Relaxed structures: W2MoCrN4

In W2MoCrN4, one Cr atom in 4 was replaced by V or Ni. All runs used one cell of 32 atoms, in which the atoms and the lattice relaxed.

W2MoCrN4 (P-3m1), relaxed in r2SCAN (our DFT code) (doubtful):
{"group": "P-3m1", "cell": {"a": 2.834, "c": 11.088}, "sites": [["Cr", "1a", 0, 0, 0], ["Mo", "1b", 0, 0, 0.5], ["N", "2d", "1/3", "2/3", 0.1176], ["N", "2d", "1/3", "2/3", 0.3625], ["W", "2c", 0, 0, 0.24]]}

W2MoCrN4 (P-3m1), relaxed in LDA (our DFT code) (doubtful):
{"group": "P-3m1", "cell": {"a": 2.803, "c": 10.945}, "sites": [["Cr", "1a", 0, 0, 0], ["Mo", "1b", 0, 0, 0.5], ["N", "2d", "1/3", "2/3", 0.1166], ["N", "2d", "1/3", "2/3", 0.3644], ["W", "2c", 0, 0, 0.2403]]}

V substituting for Cr in W2MoCrN4 (P-3m1), 1 in 4, spin-polarized, relaxed in r2SCAN (our DFT code) (doubtful):
{"group": "P-3m1", "cell": {"a": 5.701, "c": 11.157}, "sites": [["Cr", "3e", 0, 0.5, 0], ["Mo", "1b", 0, 0, 0.5], ["Mo", "3f", 0, 0.5, 0.5], ["N", "2d", "1/3", "2/3", 0.6365], ["N", "2d", "1/3", "2/3", 0.8807], ["N", "6i", 0.1667, 0.3335, 0.3638], ["N", "6i", 0.1678, 0.3357, 0.1202], ["V", "1a", 0, 0, 0], ["W", "2c", 0, 0, 0.2428], ["W", "6i", 0.0011, 0.5005, 0.7573]]}

V substituting for Cr in W2MoCrN4 (P-3m1), 1 in 4, spin-polarized, relaxed in PBEsol (VASP) (doubtful):
{"group": "P-3m1", "cell": {"a": 5.644, "c": 11.066}, "sites": [["Cr", "3e", 0, 0.5, 0], ["Mo", "1b", 0, 0, 0.5], ["Mo", "3f", 0, 0.5, 0.5], ["N", "2d", "1/3", "2/3", 0.6352], ["N", "2d", "1/3", "2/3", 0.8827], ["N", "6i", 0.1668, 0.3336, 0.1179], ["N", "6i", 0.1669, 0.3338, 0.3652], ["V", "1a", 0, 0, 0], ["W", "2c", 0, 0, 0.2418], ["W", "6i", 0.0003, 0.5001, 0.7589]]}

V substituting for Cr in W2MoCrN4 (P-3m1), 1 in 4, spin-polarized, relaxed in LDA (our DFT code) (doubtful):
{"group": "P-3m1", "cell": {"a": 5.607, "c": 10.978}, "sites": [["Cr", "3e", 0, 0.5, 0], ["Mo", "1b", 0, 0, 0.5], ["Mo", "3f", 0, 0.5, 0.5], ["N", "2d", "1/3", "2/3", 0.6355], ["N", "2d", "1/3", "2/3", 0.883], ["N", "6i", 0.1669, 0.3337, 0.1176], ["N", "6i", 0.1669, 0.3337, 0.3649], ["V", "1a", 0, 0, 0], ["W", "2c", 0, 0, 0.2415], ["W", "6i", 0.0002, 0.5001, 0.7591]]}

Ni substituting for Cr in W2MoCrN4 (P-3m1), 1 in 4, spin-polarized, relaxed in r2SCAN (our DFT code) (doubtful):
{"group": "P-3m1", "cell": {"a": 5.713, "c": 11.12}, "sites": [["Cr", "3e", 0, 0.5, 0], ["Mo", "1b", 0, 0, 0.5], ["Mo", "3f", 0, 0.5, 0.5], ["N", "2d", "1/3", "2/3", 0.6357], ["N", "2d", "1/3", "2/3", 0.879], ["N", "6i", 0.166, 0.332, 0.3633], ["N", "6i", 0.1705, 0.341, 0.1215], ["Ni", "1a", 0, 0, 0], ["W", "2c", 0, 0, 0.2395], ["W", "6i", 0.001, 0.5005, 0.2431]]}

Ni substituting for Cr in W2MoCrN4 (P-3m1), 1 in 4, spin-polarized, relaxed in PBEsol (VASP) (doubtful):
{"group": "P-3m1", "cell": {"a": 5.665, "c": 11.029}, "sites": [["Cr", "3e", 0, 0.5, 0], ["Mo", "1b", 0, 0, 0.5], ["Mo", "3f", 0, 0.5, 0.5], ["N", "2d", "1/3", "2/3", 0.6345], ["N", "2d", "1/3", "2/3", 0.8827], ["N", "6i", 0.1661, 0.3322, 0.365], ["N", "6i", 0.1701, 0.3402, 0.1202], ["Ni", "1a", 0, 0, 0], ["W", "2c", 0, 0, 0.2389], ["W", "6i", 0.0022, 0.5011, 0.2417]]}

Ni substituting for Cr in W2MoCrN4 (P-3m1), 1 in 4, spin-polarized, relaxed in LDA (our DFT code) (doubtful):
{"group": "P-3m1", "cell": {"a": 5.625, "c": 10.934}, "sites": [["Cr", "3e", 0, 0.5, 0], ["Mo", "1b", 0, 0, 0.5], ["Mo", "3f", 0, 0.5, 0.5], ["N", "2d", "1/3", "2/3", 0.6349], ["N", "2d", "1/3", "2/3", 0.8836], ["N", "6i", 0.1661, 0.3322, 0.3646], ["N", "6i", 0.1701, 0.3401, 0.1195], ["Ni", "1a", 0, 0, 0], ["W", "2c", 0, 0, 0.2385], ["W", "6i", 0.0023, 0.5012, 0.2412]]}
